Relaxed structures: ZrTiO4

In ZrTiO4, every O atom was replaced by S or Se. Each began in the structure of ZrTiO4, and the atoms and the lattice relaxed within its symmetry.

ZrTiO4 (Pmmn), unstable to distortion according to a learned potential, relaxed in r2SCAN (our DFT code):
{"group": "Pmmn", "origin": 2, "cell": {"a": 3.469, "b": 3.512, "c": 10.418}, "sites": [["O", "2b", 0.25, 0.75, 0.2041], ["O", "2b", 0.25, 0.75, 0.4688], ["O", "2b", 0.25, 0.75, 0.7252], ["O", "2b", 0.25, 0.75, 0.9612], ["Ti", "2a", 0.25, 0.25, 0.1215], ["Zr", "2a", 0.25, 0.25, 0.63]]}

ZrTiO4 (Pmmn), unstable to distortion according to a learned potential, relaxed in PBEsol+U+D3(BJ)-ATM (our DFT code):
{"group": "Pmmn", "origin": 2, "cell": {"a": 3.461, "b": 3.482, "c": 10.179}, "sites": [["O", "2b", 0.25, 0.75, 0.21], ["O", "2b", 0.25, 0.75, 0.4732], ["O", "2b", 0.25, 0.75, 0.7304], ["O", "2b", 0.25, 0.75, 0.968], ["Ti", "2a", 0.25, 0.25, 0.1208], ["Zr", "2a", 0.25, 0.25, 0.6297]]}

ZrTiS4 (Pmmn), relaxed in r2SCAN (our DFT code):
{"group": "Pmmn", "origin": 2, "cell": {"a": 3.568, "b": 4.945, "c": 15.956}, "sites": [["S", "2b", 0.25, 0.75, 0.1954], ["S", "2b", 0.25, 0.75, 0.4245], ["S", "2b", 0.25, 0.75, 0.7185], ["S", "2b", 0.25, 0.75, 0.9261], ["Ti", "2a", 0.25, 0.25, 0.1649], ["Zr", "2a", 0.25, 0.25, 0.6772]]}

ZrTiS4 (Pmmn), relaxed in PBE (VASP):
{"group": "Pmmn", "origin": 2, "cell": {"a": 3.567, "b": 4.956, "c": 17.177}, "sites": [["S", "2b", 0.25, 0.75, 0.1991], ["S", "2b", 0.25, 0.75, 0.4129], ["S", "2b", 0.25, 0.75, 0.7202], ["S", "2b", 0.25, 0.75, 0.9141], ["Ti", "2a", 0.25, 0.25, 0.1711], ["Zr", "2a", 0.25, 0.25, 0.6822]]}

ZrTiS4 (Pmmn), relaxed in LDA (CP2K) (doubtful: it relaxed to a cell whose proportions differ from the given one's by over 8%):
{"group": "Pmmn", "origin": 2, "cell": {"a": 3.471, "b": 4.897, "c": 14.588}, "sites": [["S", "2b", 0.25, 0.75, 0.1884], ["S", "2b", 0.25, 0.75, 0.4378], ["S", "2b", 0.25, 0.75, 0.7122], ["S", "2b", 0.25, 0.75, 0.9376], ["Ti", "2a", 0.25, 0.25, 0.1626], ["Zr", "2a", 0.25, 0.25, 0.6744]]}

ZrTiSe4 (Pmmn), relaxed in r2SCAN (our DFT code):
{"group": "Pmmn", "origin": 2, "cell": {"a": 3.697, "b": 5.229, "c": 16.565}, "sites": [["Se", "2b", 0.25, 0.75, 0.1934], ["Se", "2b", 0.25, 0.75, 0.4272], ["Se", "2b", 0.25, 0.75, 0.7156], ["Se", "2b", 0.25, 0.75, 0.9292], ["Ti", "2a", 0.25, 0.25, 0.1661], ["Zr", "2a", 0.25, 0.25, 0.6783]]}

ZrTiSe4 (Pmmn), relaxed in PBE (VASP):
{"group": "Pmmn", "origin": 2, "cell": {"a": 3.695, "b": 5.248, "c": 17.745}, "sites": [["Se", "2b", 0.25, 0.75, 0.2003], ["Se", "2b", 0.25, 0.75, 0.4202], ["Se", "2b", 0.25, 0.75, 0.7137], ["Se", "2b", 0.25, 0.75, 0.9148], ["Ti", "2a", 0.25, 0.25, 0.1751], ["Zr", "2a", 0.25, 0.25, 0.6794]]}

ZrTiSe4 (Pmmn), relaxed in PBEsol+U+D3(BJ)-ATM (our DFT code) (doubtful: it relaxed to a cell whose proportions differ from the given one's by over 8%):
{"group": "Pmmn", "origin": 2, "cell": {"a": 3.598, "b": 5.217, "c": 14.768}, "sites": [["Se", "2b", 0.25, 0.75, 0.1859], ["Se", "2b", 0.25, 0.75, 0.4475], ["Se", "2b", 0.25, 0.75, 0.7022], ["Se", "2b", 0.25, 0.75, 0.9435], ["Ti", "2a", 0.25, 0.25, 0.1665], ["Zr", "2a", 0.25, 0.25, 0.6725]]}

ZrTiSe4 (Pmmn), relaxed in LDA (CP2K) (doubtful: it relaxed to a cell whose proportions differ from the given one's by over 8%):
{"group": "Pmmn", "origin": 2, "cell": {"a": 3.58, "b": 5.211, "c": 15.114}, "sites": [["Se", "2b", 0.25, 0.75, 0.1816], ["Se", "2b", 0.25, 0.75, 0.4379], ["Se", "2b", 0.25, 0.75, 0.703], ["Se", "2b", 0.25, 0.75, 0.9371], ["Ti", "2a", 0.25, 0.25, 0.1691], ["Zr", "2a", 0.25, 0.25, 0.6799]]}
